Relaxed structures from a DFT study of Ti on Be's site in BeO (P63mc)

They can include metastable forms and reference structures, such as a clean host or a free molecule. Learned potentials proposed many of the starting structures, and made any amorphous part.

A periodic cell (Be51O52Ti, charge -2, net moment 2 μB), relaxed in HSE06:
104
Lattice="6.7271 6.991 0 -2.6908 9.3213 0 4.0363 2.3303 8.741" pbc="T T T"
Be 1.354 3.862 0.005
Be -1.276 8.402 0.023
Be 0.015 10.867 0.015
Be 5.291 11.006 0.022
O 0.01 6.198 1.649
O 2.701 6.22 1.65
O 1.347 8.542 1.645
O 4.027 8.556 1.645
O 1.349 3.894 1.667
O 4.054 3.892 1.668
O 5.38 6.22 1.651
O -1.336 8.509 1.665
O 6.727 8.546 1.747
O 0.018 10.862 1.67
O 2.694 10.883 1.655
O 5.354 10.897 1.668
O 4.031 13.216 1.66
Be 2.69 3.102 2.165
Be 1.355 5.435 2.181
Be 4.043 5.438 2.193
Be 0.01 7.756 2.19
Be 2.694 7.769 2.18
Be 5.395 7.784 2.176
Be -1.357 10.099 2.175
Be 1.35 10.095 2.183
Be 4.032 10.104 2.188
Be 6.724 10.086 2.171
Be 2.69 12.436 2.199
Be 5.383 12.437 2.19
Be 4.037 14.766 2.194
O 2.668 3.096 3.807
O 1.352 5.441 3.825
O 4.038 5.434 3.834
O 0.021 7.758 3.821
O 2.697 7.772 3.824
O 5.372 7.775 3.827
O 8.075 7.763 3.824
O 1.35 10.093 3.825
O 4.035 10.099 3.833
O 6.715 10.111 3.835
O 2.688 12.431 3.84
O 5.393 12.433 3.825
O 4.042 14.764 3.824
Be 1.33 3.888 4.351
Be 4.001 3.868 4.383
Be 2.698 6.216 4.377
Be 5.399 6.224 4.366
Be 1.351 8.545 4.373
Be 4.04 8.542 4.373
Be 6.731 8.544 4.351
Be -0.01 10.861 4.354
Be 2.688 10.879 4.382
Be 5.378 10.881 4.371
Be 4.051 13.221 4.368
Be 6.737 13.212 4.371
Be 5.394 15.538 4.409
O 3.881 3.818 5.98
O 2.672 6.235 5.991
O 5.394 6.282 5.961
O 4.045 8.543 6.014
O 9.406 8.526 5.984
O 1.371 8.555 6.006
O 6.738 8.558 6.004
O 2.691 10.853 5.996
O 5.372 10.873 6.016
O 8.013 10.889 5.986
O 4.106 13.172 5.963
O 6.748 13.213 6.008
O 5.491 15.581 5.972
Be 8.075 7.715 6.531
Be 9.306 10.046 6.501
Be 1.346 10.115 6.534
Be 6.705 10.098 6.548
Be 8.088 12.442 6.539
Be 6.715 14.786 6.534
Be 4.136 5.484 6.596
Be 2.691 7.775 6.554
Be 5.411 7.774 6.551
Be 4.029 10.091 6.557
Be 5.41 12.442 6.555
Be 2.79 12.486 6.602
Be 6.199 5.124 6.829
O 9.174 9.981 8.131
O 3.919 5.899 8.167
O 8.07 7.741 8.202
O 5.444 7.787 8.199
O 2.63 7.873 8.209
O 4.092 9.99 8.204
O 6.689 10.103 8.2
O 3.051 12.098 8.171
O 5.46 12.431 8.202
O 8.073 12.44 8.201
O 6.757 14.768 8.207
O 8.054 17.114 8.201
Ti 4.199 3.969 8.302
O 6.842 5.47 8.277
Be 4.071 8.492 8.726
Be 6.744 8.544 8.724
Be 9.371 8.531 8.732
Be 5.373 10.873 8.723
Be 8.017 10.872 8.73
Be 6.739 13.218 8.731
Be 5.425 15.546 8.732
Be 8.047 15.58 8.738

A periodic cell (Be51O52Ti, charge +2), relaxed in DD-RSH-CAM:
104
Lattice="6.7271 6.991 0 -2.6908 9.3213 0 4.0363 2.3303 8.741" pbc="T T T"
Be 1.43 3.981 0.026
Be 5.324 6.095 0.027
Be 0.01 6.21 0.003
Be 2.688 6.226 0.005
Be -1.305 8.425 0.023
Be 1.335 8.536 0.004
Be 3.909 8.569 0.023
Be 0.129 10.886 0.027
Be 2.702 10.886 0.006
Be 5.308 10.979 0.023
Be 1.346 13.188 0.007
Be 4.02 13.212 0.006
O 0.001 6.213 1.65
O -1.343 8.542 1.647
O 4.03 8.545 1.646
O 5.384 10.886 1.647
O 1.348 3.887 1.653
O 4.031 3.877 1.661
O 2.692 6.216 1.655
O 5.369 6.211 1.653
O 1.341 8.544 1.651
O 6.726 8.544 1.683
O 0.005 10.87 1.654
O 2.7 10.877 1.655
O 4.03 13.212 1.655
Be 2.698 3.106 2.202
Be 4.018 5.425 2.196
Be 1.347 5.457 2.193
Be 5.302 7.728 2.24
Be 0.012 7.755 2.198
Be 2.672 7.766 2.196
Be -1.272 10.051 2.243
Be 1.367 10.089 2.194
Be 4.033 10.105 2.2
Be 6.725 10.186 2.24
Be 2.692 12.427 2.191
Be 5.379 12.45 2.196
Be 4.034 14.752 2.199
O 1.344 5.441 3.83
O -0.001 7.765 3.836
O 2.688 7.771 3.833
O 5.374 7.764 3.837
O 8.077 7.762 3.839
O 1.346 10.095 3.831
O 4.038 10.098 3.833
O 6.725 10.105 3.836
O 5.382 12.429 3.833
O 4.039 14.76 3.832
O 2.696 3.109 3.857
O 4.035 5.429 3.856
O 2.685 12.431 3.855
Be 4.038 3.882 4.331
Be 1.336 3.899 4.362
Be 2.676 6.227 4.354
Be 5.395 6.213 4.362
Be 1.34 8.542 4.37
Be 4.026 8.548 4.376
Be 6.726 8.546 4.37
Be 0.006 10.86 4.363
Be 2.691 10.859 4.355
Be 5.372 10.882 4.377
Be 4.049 13.209 4.355
Be 6.726 13.208 4.37
Be 5.386 15.523 4.378
O 2.682 6.227 6.006
O 5.393 6.222 6.008
O 1.342 8.549 6.022
O 4.037 8.541 6.021
O 6.729 8.549 6.014
O 9.411 8.532 6.009
O 2.691 10.86 6.008
O 5.375 10.877 6.022
O 8.058 10.883 6.007
O 4.051 13.207 6.008
O 6.732 13.207 6.022
O 5.379 15.529 6.024
O 4.035 3.883 6.156
Be 2.617 3.068 6.441
Be 4.035 5.521 6.441
Be 2.762 12.385 6.441
Be 2.682 7.788 6.546
Be 5.389 7.784 6.543
Be 8.057 7.75 6.545
Be 1.341 10.087 6.54
Be 4.044 10.083 6.545
Be 6.707 10.098 6.543
Be 5.404 12.426 6.545
Be 8.066 12.439 6.54
Be 4.046 14.758 6.541
Be 6.728 14.759 6.553
O 6.716 5.419 8.216
O 4.041 5.607 8.166
O 8.049 7.733 8.208
O 2.672 7.802 8.209
O 5.398 7.789 8.204
O 9.268 10.012 8.165
O 4.045 10.073 8.205
O 6.699 10.1 8.203
O 2.835 12.346 8.168
O 5.421 12.425 8.209
O 8.091 12.428 8.214
O 6.726 14.76 8.214
O 8.061 17.11 8.215
Ti 4.032 3.887 8.613

A periodic cell (Be51O52Ti, charge +1, net moment 1 μB), relaxed in DD-RSH-CAM:
104
Lattice="6.7271 6.991 0 -2.6908 9.3213 0 4.0363 2.3303 8.741" pbc="T T T"
Be 1.393 3.97 0.012
Be 5.306 6.114 0.018
Be 0.009 6.215 0.003
Be 2.683 6.221 0.006
Be -1.287 8.467 0.009
Be 1.336 8.539 0.003
Be 3.916 8.544 0.016
Be 0.111 10.865 0.013
Be 2.715 10.883 0.007
Be 5.352 10.971 0.008
Be 1.336 13.181 0.006
Be 4.023 13.22 0.007
O -1.344 8.543 1.645
O 5.385 10.883 1.646
O 1.348 3.885 1.655
O 4.032 3.876 1.661
O 0.001 6.215 1.651
O 2.691 6.215 1.659
O 5.367 6.207 1.657
O 1.341 8.545 1.652
O 4.026 8.546 1.651
O 0.005 10.872 1.656
O 2.699 10.88 1.657
O 4.032 13.211 1.655
O 6.72 8.539 1.75
Be 2.693 3.105 2.195
Be 1.343 5.445 2.191
Be 4.022 5.425 2.198
Be 0.006 7.764 2.193
Be 2.679 7.766 2.195
Be 5.349 7.752 2.233
Be -1.327 10.08 2.223
Be 1.355 10.093 2.19
Be 4.037 10.103 2.19
Be 6.722 10.122 2.22
Be 2.69 12.43 2.192
Be 5.384 12.439 2.19
Be 4.035 14.757 2.189
O 1.344 5.441 3.832
O 0 7.768 3.836
O 2.688 7.769 3.836
O 5.371 7.763 3.849
O 8.079 7.761 3.847
O 1.346 10.096 3.83
O 4.039 10.097 3.832
O 6.725 10.108 3.846
O 5.383 12.431 3.832
O 4.039 14.762 3.828
O 2.695 3.109 3.86
O 4.035 5.426 3.86
O 2.684 12.432 3.859
Be 1.333 3.896 4.362
Be 4.035 3.881 4.365
Be 2.679 6.223 4.36
Be 5.392 6.215 4.366
Be 1.342 8.545 4.367
Be 4.03 8.544 4.374
Be 6.727 8.547 4.369
Be 0.002 10.86 4.363
Be 2.692 10.861 4.357
Be 5.376 10.881 4.371
Be 4.049 13.212 4.356
Be 6.728 13.209 4.366
Be 5.384 15.529 4.373
O 2.68 6.238 6.003
O 5.401 6.228 6.003
O 4.037 8.543 6.021
O 6.729 8.55 6.018
O 9.405 8.526 6.004
O 1.338 8.555 6.02
O 2.695 10.854 6.002
O 5.376 10.878 6.019
O 8.052 10.883 6.004
O 4.063 13.208 5.998
O 6.739 13.209 6.019
O 5.38 15.525 6.02
O 4.033 3.882 6.185
Be 4.039 5.551 6.5
Be 8.055 7.744 6.548
Be 2.679 7.795 6.549
Be 5.391 7.784 6.549
Be 9.32 10.044 6.483
Be 1.339 10.099 6.543
Be 4.046 10.085 6.549
Be 6.705 10.099 6.548
Be 2.791 12.374 6.495
Be 5.41 12.429 6.548
Be 8.075 12.437 6.543
Be 4.044 14.755 6.545
Be 6.729 14.76 6.553
O 4.054 5.694 8.138
O 2.929 12.317 8.139
O 6.718 5.418 8.21
O 8.038 7.715 8.207
O 2.667 7.818 8.205
O 5.402 7.804 8.204
O 9.169 9.96 8.155
O 4.053 10.066 8.202
O 6.678 10.098 8.204
O 5.445 12.427 8.206
O 8.102 12.422 8.209
O 6.73 14.761 8.211
O 8.061 17.122 8.21
Ti 3.998 3.849 8.539

A periodic cell (Be51O52Ti, net moment 2 μB), relaxed in DD-RSH-CAM:
104
Lattice="6.7271 6.991 0 -2.6908 9.3213 0 4.0363 2.3303 8.741" pbc="T T T"
Be 2.726 10.877 0.001
Be 1.327 13.173 0.001
Be 4.016 13.235 0.002
O 0 6.214 1.65
O -1.345 8.545 1.646
O 1.342 8.544 1.65
O 4.033 8.545 1.647
O 5.386 10.884 1.647
O 1.346 3.885 1.653
O 4.031 3.875 1.658
O 2.693 6.216 1.656
O 5.369 6.212 1.653
O 0.003 10.869 1.653
O 2.7 10.878 1.655
O 4.028 13.212 1.655
O 6.725 8.545 1.886
Be 2.69 3.103 2.189
Be 1.344 5.441 2.185
Be 4.029 5.429 2.194
Be 0.001 7.767 2.185
Be 2.688 7.769 2.186
Be 5.369 7.764 2.24
Be -1.339 10.09 2.241
Be 1.351 10.094 2.184
Be 4.043 10.099 2.18
Be 6.725 10.109 2.24
Be 2.687 12.43 2.191
Be 5.382 12.435 2.184
Be 4.032 14.764 2.18
O 1.343 5.442 3.827
O 0 7.765 3.833
O 2.687 7.772 3.83
O 1.349 10.094 3.826
O 4.042 10.095 3.83
O 5.383 12.432 3.829
O 4.038 14.764 3.827
O 2.691 3.106 3.855
O 4.033 5.427 3.855
O 5.36 7.758 3.872
O 8.089 7.752 3.872
O 6.724 10.121 3.872
O 2.685 12.43 3.852
Be 1.337 3.896 4.372
Be 4.033 3.88 4.395
Be 2.681 6.222 4.359
Be 5.386 6.213 4.372
Be 1.342 8.545 4.365
Be 4.029 8.543 4.378
Be 6.727 8.546 4.369
Be 0.004 10.861 4.372
Be 2.693 10.862 4.356
Be 5.376 10.883 4.377
Be 4.045 13.212 4.356
Be 6.729 13.208 4.365
Be 5.385 15.527 4.379
O 2.675 6.24 5.992
O 5.403 6.226 6.001
O 4.034 8.542 6.023
O 9.409 8.52 6
O 1.336 8.553 6.015
O 6.729 8.55 6.022
O 2.694 10.848 5.991
O 5.371 10.879 6.022
O 8.05 10.889 6.001
O 4.064 13.208 5.99
O 6.737 13.207 6.016
O 5.378 15.52 6.024
O 4.035 3.883 6.135
Be 4.036 5.543 6.528
Be 9.326 10.046 6.53
Be 1.339 10.103 6.545
Be 2.782 12.375 6.523
Be 8.08 12.434 6.545
Be 4.035 14.748 6.548
Be 8.059 7.745 6.551
Be 2.676 7.791 6.551
Be 5.391 7.781 6.551
Be 4.04 10.084 6.553
Be 6.71 10.101 6.551
Be 5.405 12.43 6.551
Be 6.727 14.758 6.553
O 4.035 5.775 8.112
O 9.124 9.928 8.114
O 2.983 12.261 8.109
O 6.707 5.408 8.206
O 8.029 7.697 8.206
O 2.651 7.839 8.204
O 5.411 7.816 8.204
O 4.061 10.048 8.202
O 6.669 10.1 8.203
O 5.462 12.428 8.204
O 8.105 12.427 8.204
O 6.727 14.759 8.208
O 8.058 17.119 8.205
Ti 4.035 3.883 8.596
Be 5.399 6.303 8.732
Be 4.045 8.543 8.737
Be 9.332 8.482 8.733
Be 6.724 8.554 8.738
Be 2.758 10.816 8.73
Be 7.985 10.847 8.73
Be 5.374 10.868 8.737
Be 4.13 13.165 8.733
Be 9.405 13.308 8.731

A periodic cell (Be51O52Ti, charge -1, net moment 3 μB), relaxed in DD-RSH-CAM:
104
Lattice="6.7271 6.991 0 -2.6908 9.3213 0 4.0363 2.3303 8.741" pbc="T T T"
Be 5.432 6.254 0.014
Be -1.427 8.593 0.014
Be 2.735 10.875 0
O 4.031 8.545 1.641
O 0.005 10.869 1.648
O 1.35 3.89 1.657
O 4.031 3.869 1.662
O 0.001 6.206 1.653
O 2.694 6.218 1.656
O 5.356 6.193 1.703
O -1.331 8.523 1.697
O 1.339 8.543 1.654
O 2.701 10.876 1.657
O 5.384 10.884 1.653
O 4.028 13.204 1.656
O 6.725 8.575 1.932
Be 2.688 3.099 2.183
Be 1.348 5.442 2.177
Be 4.03 5.425 2.193
Be -0.001 7.76 2.187
Be 2.692 7.769 2.178
Be 5.389 7.76 2.224
Be -1.359 10.086 2.222
Be 1.346 10.092 2.179
Be 4.046 10.093 2.177
Be 6.726 10.114 2.242
Be 2.689 12.429 2.188
Be 5.379 12.433 2.18
Be 4.032 14.766 2.187
O 2.689 3.105 3.849
O 1.347 5.447 3.823
O 0.005 7.758 3.841
O 2.692 7.77 3.828
O 1.349 10.091 3.823
O 4.043 10.094 3.829
O 2.686 12.429 3.849
O 5.383 12.431 3.828
O 4.038 14.763 3.84
O 4.027 5.422 3.859
O 5.356 7.757 3.88
O 8.092 7.75 3.876
O 6.72 10.134 3.882
Be 1.334 3.901 4.368
Be 4.031 3.879 4.401
Be 2.686 6.219 4.363
Be 5.382 6.212 4.377
Be 1.345 8.537 4.362
Be 4.033 8.542 4.383
Be 6.728 8.547 4.363
Be 0.001 10.86 4.371
Be 2.693 10.861 4.356
Be 5.372 10.884 4.385
Be 4.047 13.216 4.353
Be 6.73 13.205 4.366
Be 5.388 15.53 4.382
O 2.677 6.232 5.995
O 5.406 6.227 6.007
O 1.34 8.534 5.997
O 4.032 8.543 6.029
O 9.413 8.522 5.991
O 6.732 8.556 6.023
O 2.69 10.848 5.98
O 5.359 10.883 6.027
O 8.039 10.901 5.983
O 4.076 13.221 5.972
O 6.735 13.207 6.012
O 5.387 15.527 6.029
O 4.037 3.885 6.104
Be 4.041 5.52 6.549
Be 1.338 10.084 6.542
Be 9.32 10.056 6.521
Be 2.787 12.386 6.514
Be 8.079 12.434 6.548
Be 2.68 7.78 6.557
Be 5.394 7.783 6.559
Be 8.073 7.758 6.577
Be 4.02 10.091 6.582
Be 6.701 10.106 6.555
Be 5.402 12.433 6.558
Be 4.043 14.755 6.552
Be 6.73 14.756 6.556
O 4.046 5.758 8.119
O 9.038 9.957 8.058
O 3.067 12.294 8.053
O 6.724 5.425 8.204
O 8.046 7.71 8.215
O 2.657 7.811 8.204
O 5.414 7.816 8.206
O 4.026 10.055 8.214
O 6.634 10.108 8.204
O 5.484 12.432 8.207
O 8.104 12.433 8.2
O 6.724 14.741 8.208
O 8.05 17.013 8.152
Ti 4.038 3.771 8.606
Be 5.395 6.291 8.729
Be 4.034 8.555 8.734
Be 6.742 8.555 8.731
Be 5.333 10.866 8.733
Be 7.962 10.858 8.715
Be 4.147 13.183 8.718
Be 9.426 13.282 8.73
Be 5.375 15.527 8.739
Be 8.054 15.539 8.729

A periodic cell (Be51O52Ti, charge -2, net moment 4 μB), relaxed in DD-RSH-CAM:
104
Lattice="6.7271 6.991 0 -2.6908 9.3213 0 4.0363 2.3303 8.741" pbc="T T T"
Be 1.333 3.751 0.014
Be 5.471 6.303 0.013
Be -1.431 8.589 0.001
Be -0.086 10.927 0.007
O 4.022 8.545 1.641
O 5.382 10.888 1.643
O 4.029 13.21 1.65
O 1.358 3.901 1.702
O 4.038 3.878 1.654
O 0.008 6.199 1.653
O 2.698 6.217 1.655
O 5.359 6.201 1.699
O -1.317 8.503 1.7
O 1.346 8.538 1.651
O 0.052 10.872 1.705
O 2.711 10.878 1.657
O 6.666 8.58 1.984
Be 2.693 3.096 2.192
Be 1.352 5.439 2.174
Be 4.033 5.426 2.183
Be 0.006 7.755 2.179
Be 2.689 7.769 2.168
Be 5.366 7.761 2.238
Be -1.369 10.111 2.151
Be 1.358 10.09 2.177
Be 4.053 10.094 2.168
Be 6.73 10.115 2.24
Be 2.689 12.431 2.176
Be 5.384 12.433 2.167
Be 4.04 14.774 2.18
O 1.344 5.452 3.828
O 0.011 7.756 3.837
O 2.692 7.77 3.824
O 1.357 10.081 3.824
O 4.05 10.089 3.822
O 2.688 12.428 3.835
O 5.385 12.432 3.818
O 4.038 14.767 3.828
O 2.695 3.112 3.857
O 4.027 5.421 3.851
O 5.341 7.748 3.894
O 8.092 7.757 3.867
O 6.72 10.145 3.894
Be 2.696 10.85 4.338
Be 4.053 13.22 4.339
Be 1.337 3.904 4.371
Be 4.032 3.879 4.398
Be 2.681 6.22 4.353
Be 5.38 6.209 4.377
Be 1.347 8.536 4.357
Be 4.031 8.538 4.39
Be 6.728 8.545 4.351
Be 0.001 10.862 4.359
Be 5.374 10.887 4.388
Be 6.727 13.207 4.367
Be 5.393 15.544 4.361
O 2.69 10.824 5.942
O 4.08 13.228 5.943
O 2.662 6.235 5.972
O 5.403 6.217 5.997
O 1.34 8.531 5.991
O 4.031 8.536 6.03
O 9.419 8.532 5.987
O 6.73 8.552 6.022
O 5.358 10.883 6.027
O 8.041 10.905 5.987
O 6.725 13.208 6.01
O 5.4 15.541 6.001
O 4.042 3.882 6.075
Be 4.026 5.512 6.531
Be 1.341 10.085 6.526
Be 9.345 10.075 6.53
Be 2.791 12.371 6.461
Be 8.067 12.438 6.546
Be 4.06 14.764 6.533
Be 6.727 14.758 6.549
Be 2.68 7.777 6.557
Be 5.394 7.761 6.582
Be 8.08 7.77 6.573
Be 4.022 10.087 6.589
Be 6.704 10.102 6.558
Be 5.382 12.437 6.586
O 3.085 12.201 7.95
O 6.806 5.467 8.144
O 3.963 5.764 8.068
O 9.094 10.007 8.068
O 8.055 17.025 8.138
O 8.069 7.742 8.206
O 2.649 7.82 8.199
O 5.416 7.774 8.211
O 4.051 10.023 8.212
O 6.65 10.101 8.2
O 5.464 12.432 8.212
O 8.073 12.444 8.193
O 6.737 14.754 8.198
Ti 4.179 3.803 8.678
Be 4.059 8.525 8.726
Be 6.732 8.531 8.722
Be 5.337 10.878 8.721
Be 7.982 10.866 8.707
Be 6.734 13.207 8.733
Be 9.392 13.281 8.711
Be 8.058 15.549 8.72
Be 5.395 15.55 8.717

A periodic cell (Be51O52Ti, charge -3, net moment 1 μB), relaxed in DD-RSH-CAM:
104
Lattice="6.7271 6.991 0 -2.6908 9.3213 0 4.0363 2.3303 8.741" pbc="T T T"
Be 1.33 3.95 0.03
Be 5.307 6.201 0.024
Be 3.945 8.551 0.018
Be 5.343 10.962 0.023
Be -1.243 8.432 0.12
Be 0.151 10.817 0.108
O 4.039 3.894 1.625
O 2.682 6.23 1.617
O 2.707 10.867 1.638
O 4.038 13.205 1.638
O 1.341 3.902 1.662
O 0.01 6.191 1.651
O 5.386 6.222 1.658
O 1.34 8.539 1.654
O 4.013 8.561 1.677
O 0.076 10.883 1.734
O 5.36 10.888 1.684
O -1.334 8.464 1.757
O 6.738 8.548 1.794
Be 2.679 3.1 2.149
Be 4.035 5.472 2.127
Be 2.706 12.421 2.137
Be 1.351 5.438 2.19
Be 0.013 7.74 2.23
Be 2.687 7.771 2.193
Be 5.393 7.784 2.201
Be -1.326 10.081 2.199
Be 1.372 10.087 2.222
Be 4.037 10.102 2.198
Be 6.722 10.092 2.207
Be 5.38 12.43 2.191
Be 4.034 14.742 2.213
O 2.634 3.084 3.727
O 4.037 5.501 3.708
O 2.703 12.414 3.74
O 1.358 5.438 3.824
O 0.021 7.736 3.835
O 2.705 7.762 3.82
O 5.383 7.772 3.847
O 8.085 7.756 3.84
O 1.363 10.077 3.837
O 4.049 10.09 3.829
O 5.393 12.424 3.821
O 4.03 14.752 3.835
O 6.722 10.113 3.856
Be 3.992 3.91 4.09
Be 1.356 3.882 4.379
Be 2.708 6.21 4.376
Be 5.39 6.211 4.362
Be 1.358 8.522 4.435
Be 4.038 8.536 4.38
Be 6.744 8.539 4.367
Be 0.011 10.864 4.363
Be 2.692 10.862 4.367
Be 5.381 10.876 4.383
Be 4.038 13.207 4.362
Be 6.736 13.2 4.39
Be 5.403 15.53 4.423
O 3.869 3.989 5.553
O 2.74 10.863 5.94
O 4.062 13.162 5.938
O 2.698 6.195 6.003
O 5.368 6.234 5.973
O 1.382 8.386 5.978
O 4.052 8.53 6.012
O 6.738 8.546 6.01
O 9.405 8.586 5.97
O 5.38 10.861 6.018
O 8.044 10.891 6.003
O 6.723 13.172 6.011
O 5.519 15.598 5.973
Be 2.376 12.618 6.383
Be 2.838 3.112 6.508
Be 4.104 5.32 6.503
Be 2.675 7.747 6.531
Be 5.4 7.746 6.529
Be 8.121 7.737 6.51
Be 4.01 10.098 6.537
Be 6.739 10.102 6.542
Be 5.364 12.436 6.533
Be 8.092 12.422 6.529
Be 6.754 14.789 6.499
Be 6.143 5.027 6.8
Be 1.406 10.82 6.797
O 8.049 7.725 8.198
O 2.653 7.827 8.214
O 5.417 7.784 8.193
O 4.068 10.002 8.206
O 6.664 10.105 8.203
O 5.486 12.43 8.201
O 8.086 12.444 8.211
O 6.73 14.767 8.202
Ti 4.192 3.799 8.35
O 6.701 5.39 8.289
O 3.985 5.763 8.264
O 9.11 9.992 8.254
O 8.073 17.144 8.284
O 3.115 12.173 8.546
Be 4.049 8.508 8.719
Be 6.725 8.556 8.704
Be 5.356 10.87 8.723
Be 6.766 13.217 8.714
Be 5.365 15.515 8.686
Be 8.056 15.579 8.697

A periodic cell (Be51O52Ti, charge -4), relaxed in DD-RSH-CAM:
104
Lattice="6.7271 6.991 0 -2.6908 9.3213 0 4.0363 2.3303 8.741" pbc="T T T"
Be 1.361 3.981 0.088
Be 5.315 6.154 0.089
Be -1.284 8.472 0.107
Be 3.942 8.528 0.107
Be 0.095 10.826 0.09
Be 5.357 10.978 0.108
O 4.042 3.882 1.623
O 0.005 6.2 1.647
O 2.685 6.247 1.613
O 1.328 8.541 1.647
O 2.693 10.855 1.614
O 4.051 13.208 1.614
O 1.385 3.939 1.713
O 5.399 6.162 1.716
O -1.34 8.473 1.742
O 3.975 8.578 1.748
O 0.061 10.877 1.714
O 5.323 10.912 1.749
O 6.729 8.553 1.776
Be 2.677 3.095 2.141
Be 4.028 5.47 2.125
Be 2.73 12.402 2.086
Be 1.352 5.46 2.208
Be 0.004 7.75 2.224
Be 2.67 7.779 2.213
Be 5.388 7.774 2.172
Be -1.348 10.092 2.178
Be 1.363 10.09 2.207
Be 4.012 10.112 2.231
Be 6.721 10.104 2.174
Be 5.374 12.443 2.211
Be 4.04 14.729 2.226
O 2.636 3.08 3.705
O 4.019 5.501 3.688
O 2.751 12.384 3.664
O 1.342 5.458 3.826
O 0.013 7.76 3.82
O 2.692 7.766 3.825
O 5.376 7.774 3.841
O 8.072 7.767 3.824
O 1.358 10.084 3.828
O 6.711 10.116 3.84
O 5.38 12.433 3.825
O 4.036 14.743 3.843
O 4.035 10.091 3.856
Be 4.041 3.88 3.95
Be 1.337 3.9 4.354
Be 2.686 6.213 4.366
Be 5.388 6.214 4.355
Be 1.347 8.52 4.438
Be 4.033 8.535 4.385
Be 6.733 8.548 4.36
Be 0.001 10.871 4.351
Be 2.684 10.865 4.366
Be 5.379 10.886 4.385
Be 4.032 13.202 4.365
Be 6.712 13.222 4.438
Be 5.402 15.544 4.428
O 4.059 3.882 5.39
O 9.405 8.612 5.945
O 8.058 10.857 5.948
O 2.76 6.192 5.955
O 5.371 6.239 5.951
O 1.38 8.37 5.975
O 4.047 8.537 6.017
O 6.729 8.562 6.008
O 2.718 10.874 5.957
O 5.368 10.869 6.017
O 3.984 13.153 5.957
O 6.561 13.263 5.974
O 5.517 15.648 5.969
Be 2.957 3.244 6.342
Be 4.035 5.147 6.35
Be 2.451 12.579 6.363
Be 2.669 7.716 6.518
Be 5.396 7.738 6.523
Be 8.128 7.773 6.505
Be 4.001 10.103 6.534
Be 6.751 10.128 6.525
Be 5.352 12.47 6.515
Be 6.728 14.758 6.466
Be 6.072 5.065 6.804
Be 1.348 10.854 6.802
Be 8.733 12.04 6.807
O 8.049 7.715 8.204
O 2.656 7.817 8.207
O 5.424 7.808 8.193
O 4.046 10.035 8.209
O 6.669 10.124 8.2
O 5.441 12.427 8.201
O 6.729 14.755 8.201
Ti 4.038 3.884 8.251
O 6.689 5.401 8.281
O 8.126 12.412 8.281
O 8.063 17.139 8.273
O 4.028 5.784 8.544
O 2.984 12.245 8.533
O 9.113 9.934 8.551
Be 4.044 8.516 8.714
Be 6.739 8.573 8.696
Be 5.352 10.877 8.713
Be 6.765 13.194 8.67
Be 5.365 15.503 8.665
Be 8.058 15.572 8.671

A periodic cell (Be51O52Ti, charge -2, net moment 2 μB), relaxed in DD-RSH-CAM:
104
Lattice="6.7271 6.991 0 -2.6908 9.3213 0 4.0363 2.3303 8.741" pbc="T T T"
Be 1.35 3.888 0.005
Be -1.272 8.41 0.021
Be 0.038 10.85 0.015
Be 5.302 11.006 0.018
O 0.01 6.196 1.65
O 1.346 8.542 1.647
O 4.027 8.555 1.644
O 1.348 3.894 1.665
O 4.052 3.892 1.669
O 2.702 6.22 1.652
O 5.381 6.22 1.651
O -1.336 8.507 1.666
O 0.018 10.862 1.668
O 2.693 10.883 1.656
O 5.353 10.897 1.668
O 4.029 13.217 1.661
O 6.731 8.548 1.758
Be 2.689 3.102 2.166
Be 1.355 5.433 2.181
Be 4.045 5.437 2.195
Be 0.008 7.754 2.19
Be 2.696 7.77 2.18
Be 5.399 7.785 2.178
Be -1.355 10.099 2.182
Be 1.349 10.097 2.184
Be 4.032 10.105 2.187
Be 6.724 10.087 2.176
Be 2.688 12.438 2.2
Be 5.381 12.435 2.189
Be 4.038 14.765 2.194
O 2.664 3.094 3.807
O 1.352 5.442 3.823
O 4.036 5.433 3.835
O 0.022 7.756 3.82
O 2.698 7.772 3.823
O 5.371 7.775 3.829
O 8.074 7.762 3.827
O 1.351 10.093 3.825
O 4.035 10.101 3.833
O 6.712 10.111 3.837
O 2.685 12.432 3.842
O 5.394 12.432 3.822
O 4.041 14.762 3.825
Be 1.326 3.889 4.349
Be 3.993 3.866 4.387
Be 2.699 6.215 4.38
Be 5.399 6.225 4.365
Be 1.352 8.544 4.372
Be 4.04 8.543 4.373
Be 6.729 8.544 4.353
Be -0.011 10.859 4.354
Be 2.688 10.881 4.385
Be 5.377 10.881 4.371
Be 4.053 13.22 4.368
Be 6.738 13.211 4.369
Be 5.396 15.537 4.412
O 3.856 3.81 5.976
O 2.671 6.238 5.991
O 5.395 6.288 5.958
O 4.045 8.544 6.014
O 9.404 8.522 5.983
O 1.373 8.554 6.005
O 6.737 8.559 6.006
O 2.692 10.853 5.998
O 5.371 10.873 6.017
O 8.005 10.889 5.984
O 4.116 13.169 5.96
O 6.748 13.213 6.005
O 5.506 15.588 5.967
Be 8.078 7.712 6.529
Be 5.411 7.774 6.547
Be 9.294 10.04 6.489
Be 1.348 10.114 6.532
Be 6.702 10.099 6.545
Be 8.088 12.446 6.534
Be 6.716 14.788 6.531
Be 4.153 5.482 6.598
Be 2.688 7.774 6.551
Be 4.027 10.09 6.554
Be 5.414 12.444 6.552
Be 2.806 12.497 6.608
Be 6.199 5.122 6.827
O 9.165 9.975 8.126
O 3.926 5.898 8.173
O 8.068 7.736 8.206
O 5.444 7.791 8.202
O 2.628 7.873 8.21
O 4.091 9.989 8.206
O 6.685 10.104 8.201
O 3.055 12.102 8.18
O 5.468 12.431 8.204
O 8.077 12.44 8.199
O 6.755 14.77 8.209
O 8.053 17.116 8.201
Ti 4.192 3.964 8.299
O 6.831 5.463 8.28
Be 4.067 8.496 8.725
Be 6.745 8.546 8.725
Be 9.365 8.53 8.729
Be 5.372 10.869 8.725
Be 8.016 10.866 8.727
Be 6.747 13.219 8.73
Be 5.415 15.539 8.728
Be 8.047 15.583 8.735
